Relaxed structures: MgNi2Cu3

Films of MgNi2Cu3 with (0001) faces were cut to different thicknesses. Each has the bulk's composition, and bare surfaces. The in-plane lattice was held at the bulk's, and all atoms relaxed.

MgNi2Cu3 (R-3m), relaxed in PBEsol:
{"group": "R-3m", "cell": {"a": 5.098, "c": 18.781}, "sites": [["Cu", "18h", 0.0058, 0.5029, 0.2258], ["Mg", "6c", 0, 0, 0.2217], ["Ni", "3a", 0, 0, 0], ["Ni", "9e", 0, 0.5, 0]]}

MgNi2Cu3 (R-3m), relaxed in r2SCAN+rVV10:
{"group": "R-3m", "cell": {"a": 5.093, "c": 18.762}, "sites": [["Cu", "18h", 0.0057, 0.5029, 0.2257], ["Mg", "6c", 0, 0, 0.2218], ["Ni", "3a", 0, 0, 0], ["Ni", "9e", 0, 0.5, 0]]}

The (0001) surface of MgNi2Cu3 (R-3m), 6.3 Å film, relaxed in r2SCAN:
12
Lattice="5.1134 0 0 -2.5567 4.4283 0 0 0 17.194" pbc="T T F"
Mg 0 0 6.201
Cu 2.557 0.002 6.648
Cu 1.28 2.213 6.648
Cu 3.834 2.213 6.648
Ni 0 1.476 8.597
Ni 2.557 1.476 8.597
Ni -1.278 3.69 8.597
Ni 1.278 3.69 8.597
Cu 1.28 0.739 10.546
Cu 3.834 0.739 10.546
Cu 2.557 2.951 10.546
Mg 0 2.952 10.993

The (0001) surface of MgNi2Cu3 (R-3m), 6.3 Å film, relaxed in PBEsol:
12
Lattice="5.0977 0 0 -2.5488 4.4147 0 0 0 17.194" pbc="T T F"
Mg 0 0 6.187
Cu 2.549 0.001 6.652
Cu 1.276 2.207 6.652
Cu 3.822 2.207 6.652
Ni 0 1.472 8.597
Ni 2.549 1.472 8.597
Ni -1.274 3.679 8.597
Ni 1.274 3.679 8.597
Cu 1.276 0.736 10.542
Cu 3.822 0.736 10.542
Cu 2.549 2.942 10.542
Mg 0 2.943 11.007

The (0001) surface of MgNi2Cu3 (R-3m), 6.3 Å film, relaxed in r2SCAN+rVV10:
12
Lattice="5.0929 0 0 -2.5464 4.4106 0 0 0 17.194" pbc="T T F"
Mg 0 0 6.179
Cu 2.546 0.002 6.652
Cu 1.275 2.204 6.652
Cu 3.818 2.204 6.652
Ni 0 1.47 8.597
Ni 2.546 1.47 8.597
Ni -1.273 3.675 8.597
Ni 1.273 3.675 8.597
Cu 1.275 0.736 10.542
Cu 3.818 0.736 10.542
Cu 2.546 2.939 10.542
Mg 0 2.94 11.015

The (0001) surface of MgNi2Cu3 (R-3m), 12.5 Å film, relaxed in r2SCAN:
24
Lattice="5.1134 0 0 -2.5567 4.4283 0 0 0 23.4547" pbc="T T F"
Mg 0 0 6.131
Cu 2.557 0.01 6.668
Cu 1.287 2.209 6.668
Cu 3.826 2.209 6.668
Ni 0 1.423 8.572
Ni -1.324 3.717 8.572
Ni 1.324 3.717 8.572
Ni 2.557 1.476 8.651
Cu 1.256 0.725 10.637
Cu 3.857 0.725 10.637
Mg 0 2.952 10.627
Cu 2.557 2.978 10.637
Cu 0 1.45 12.818
Mg 2.557 1.476 12.827
Cu -1.301 3.703 12.818
Cu 1.301 3.703 12.818
Ni 0 2.952 14.803
Ni 1.233 0.712 14.883
Ni 3.881 0.712 14.883
Ni 2.557 3.005 14.883
Cu -1.27 2.219 16.786
Cu 1.27 2.219 16.786
Cu 0 4.418 16.786
Mg 0 0 17.324

The (0001) surface of MgNi2Cu3 (R-3m), 12.5 Å film, relaxed in PBEsol:
24
Lattice="5.0977 0 0 -2.5488 4.4147 0 0 0 23.4547" pbc="T T F"
Mg 0 0 6.131
Cu 2.549 0.01 6.679
Cu 1.283 2.202 6.679
Cu 3.815 2.202 6.679
Ni 0 1.421 8.58
Ni -1.319 3.704 8.58
Ni 1.319 3.704 8.58
Ni 2.549 1.472 8.659
Cu 1.252 0.723 10.639
Cu 3.846 0.723 10.639
Mg 0 2.943 10.634
Cu 2.549 2.969 10.639
Cu 0 1.446 12.815
Mg 2.549 1.472 12.821
Cu -1.297 3.692 12.815
Cu 1.297 3.692 12.815
Ni 0 2.943 14.795
Ni 1.23 0.71 14.875
Ni 3.867 0.71 14.875
Ni 2.549 2.994 14.875
Cu -1.266 2.212 16.776
Cu 1.266 2.212 16.776
Cu 0 4.405 16.776
Mg 0 0 17.323

The (0001) surface of MgNi2Cu3 (R-3m), 12.5 Å film, relaxed in r2SCAN+rVV10:
24
Lattice="5.0929 0 0 -2.5464 4.4106 0 0 0 23.4547" pbc="T T F"
Mg 0 0 6.117
Cu 2.546 0.01 6.682
Cu 1.282 2.2 6.682
Cu 3.811 2.2 6.682
Ni 0 1.418 8.581
Ni -1.319 3.702 8.581
Ni 1.319 3.702 8.581
Ni 2.546 1.47 8.662
Cu 1.252 0.723 10.642
Cu 3.841 0.723 10.642
Mg 0 2.94 10.63
Cu 2.546 2.965 10.642
Cu 0 1.445 12.812
Mg 2.546 1.47 12.825
Cu -1.295 3.688 12.812
Cu 1.295 3.688 12.812
Ni 0 2.94 14.793
Ni 1.228 0.709 14.873
Ni 3.865 0.709 14.873
Ni 2.546 2.993 14.873
Cu -1.265 2.21 16.773
Cu 1.265 2.21 16.773
Cu 0 4.401 16.773
Mg 0 0 17.338

The (0001) surface of MgNi2Cu3 (R-3m), 18.8 Å film, relaxed in r2SCAN:
36
Lattice="5.1134 0 0 -2.5567 4.4283 0 0 0 29.7155" pbc="T T F"
Mg 0 0 6.114
Cu 2.557 0.01 6.656
Cu 1.287 2.209 6.656
Cu 3.826 2.209 6.656
Ni 0 1.426 8.561
Ni 2.557 1.476 8.642
Ni -1.322 3.716 8.561
Ni 1.322 3.716 8.561
Cu 1.252 0.723 10.624
Cu 3.862 0.723 10.624
Mg 0 2.952 10.63
Cu 2.557 2.983 10.624
Cu 0 1.456 12.828
Mg 2.557 1.476 12.767
Cu -1.296 3.7 12.828
Cu 1.296 3.7 12.828
Ni 1.278 0.738 14.858
Ni 3.835 0.738 14.858
Ni 0 2.952 14.858
Ni 2.557 2.952 14.858
Mg 0 0 16.949
Cu 2.557 0.02 16.887
Cu 1.296 2.204 16.887
Cu 3.817 2.204 16.887
Cu 1.305 0.753 19.091
Cu 3.808 0.753 19.091
Cu 2.557 2.921 19.091
Mg 0 2.952 19.086
Ni 0 0 21.074
Ni 2.557 0.051 21.154
Ni 1.322 2.189 21.154
Ni 3.791 2.189 21.154
Cu 0 1.466 23.059
Cu -1.287 3.695 23.059
Cu 1.287 3.695 23.059
Mg 2.557 1.476 23.602

The (0001) surface of MgNi2Cu3 (R-3m), 18.8 Å film, relaxed in PBEsol:
36
Lattice="5.0977 0 0 -2.5488 4.4147 0 0 0 29.7155" pbc="T T F"
Mg 0 0 6.125
Cu 2.549 0.01 6.676
Cu 1.283 2.202 6.676
Cu 3.815 2.202 6.676
Ni 0 1.423 8.578
Ni -1.317 3.703 8.578
Ni 1.317 3.703 8.578
Ni 2.549 1.472 8.658
Cu 1.248 0.72 10.636
Cu 3.85 0.72 10.636
Mg 0 2.943 10.644
Cu 2.549 2.974 10.636
Cu 0 1.451 12.833
Mg 2.549 1.472 12.77
Cu -1.292 3.689 12.833
Cu 1.292 3.689 12.833
Ni 1.274 0.736 14.858
Ni 3.823 0.736 14.858
Ni 0 2.943 14.858
Ni 2.549 2.943 14.858
Mg 0 0 16.945
Cu 2.549 0.02 16.883
Cu 1.292 2.197 16.883
Cu 3.806 2.197 16.883
Cu 1.301 0.751 19.08
Cu 3.797 0.751 19.08
Mg 0 2.943 19.072
Cu 2.549 2.912 19.08
Ni 0 0 21.057
Ni 2.549 0.049 21.138
Ni 1.317 2.183 21.138
Ni 3.781 2.183 21.138
Cu 0 1.462 23.039
Cu -1.283 3.684 23.039
Cu 1.283 3.684 23.039
Mg 2.549 1.472 23.591

The (0001) surface of MgNi2Cu3 (R-3m), 18.8 Å film, relaxed in r2SCAN+rVV10:
36
Lattice="5.0929 0 0 -2.5464 4.4106 0 0 0 29.7155" pbc="T T F"
Mg 0 0 6.111
Cu 2.546 0.01 6.681
Cu 1.282 2.2 6.681
Cu 3.811 2.2 6.681
Ni 0 1.42 8.582
Ni -1.317 3.701 8.582
Ni 1.317 3.701 8.582
Ni 2.546 1.47 8.663
Cu 1.247 0.72 10.641
Cu 3.846 0.72 10.641
Mg 0 2.94 10.643
Cu 2.546 2.971 10.641
Cu 0 1.451 12.833
Mg 2.546 1.47 12.774
Cu -1.29 3.685 12.833
Cu 1.29 3.685 12.833
Ni 1.273 0.735 14.858
Ni 3.82 0.735 14.858
Ni 0 2.94 14.858
Ni 2.546 2.94 14.858
Mg 0 0 16.941
Cu 2.546 0.02 16.882
Cu 1.29 2.195 16.882
Cu 3.803 2.195 16.882
Cu 1.299 0.75 19.075
Cu 3.793 0.75 19.075
Mg 0 2.94 19.072
Cu 2.546 2.91 19.075
Ni 0 0 21.052
Ni 2.546 0.05 21.134
Ni 1.317 2.18 21.134
Ni 3.776 2.18 21.134
Cu 0 1.46 23.035
Cu -1.282 3.681 23.035
Cu 1.282 3.681 23.035
Mg 2.546 1.47 23.604
